Relaxed structures: InGa2AlSe6

Biaxial strain was applied to InGa2AlSe6 in the (0001) plane. Positive strain is tensile. The atoms and the rest of the lattice relaxed, so that the only stress is the imposed one.

InGa2AlSe6 (R3), +0.8% biaxial strain in the (0001) plane, relaxed in PBEsol (GPAW):
{"group": "R3", "cell": {"a": 6.625, "c": 17.573}, "sites": [["Al", "3a", 0, 0, 0.8519], ["Ga", "3a", 0, 0, 0.3512], ["Ga", "3a", 0, 0, 0.6455], ["In", "3a", 0, 0, 0.1433], ["Se", "9b", 0.0289, 0.3529, 0.9192], ["Se", "9b", 0.0529, 0.6855, 0.4168]]}

InGa2AlSe6 (R3), +1.6% biaxial strain in the (0001) plane, relaxed in PBEsol (GPAW):
{"group": "R3", "cell": {"a": 6.678, "c": 17.465}, "sites": [["Al", "3a", 0, 0, 0.8522], ["Ga", "3a", 0, 0, 0.3515], ["Ga", "3a", 0, 0, 0.6453], ["In", "3a", 0, 0, 0.1429], ["Se", "9b", 0.029, 0.3532, 0.9191], ["Se", "9b", 0.0529, 0.6852, 0.4169]]}

InGa2AlSe6 (R3), +2.4% biaxial strain in the (0001) plane, relaxed in PBEsol (GPAW):
{"group": "R3", "cell": {"a": 6.73, "c": 17.357}, "sites": [["Al", "3a", 0, 0, 0.8525], ["Ga", "3a", 0, 0, 0.3518], ["Ga", "3a", 0, 0, 0.6452], ["In", "3a", 0, 0, 0.1426], ["Se", "9b", 0.029, 0.3534, 0.919], ["Se", "9b", 0.0529, 0.6848, 0.417]]}

InGa2AlSe6 (R3), +2.4% biaxial strain in the (0001) plane, other dimensions held, relaxed in PBEsol (GPAW):
{"group": "R3", "cell": {"a": 6.73, "c": 17.684}, "sites": [["Al", "3a", 0, 0, 0.8518], ["Ga", "3a", 0, 0, 0.3516], ["Ga", "3a", 0, 0, 0.6458], ["In", "3a", 0, 0, 0.1439], ["Se", "9b", 0.0292, 0.3535, 0.919], ["Se", "9b", 0.0528, 0.6843, 0.4167]]}
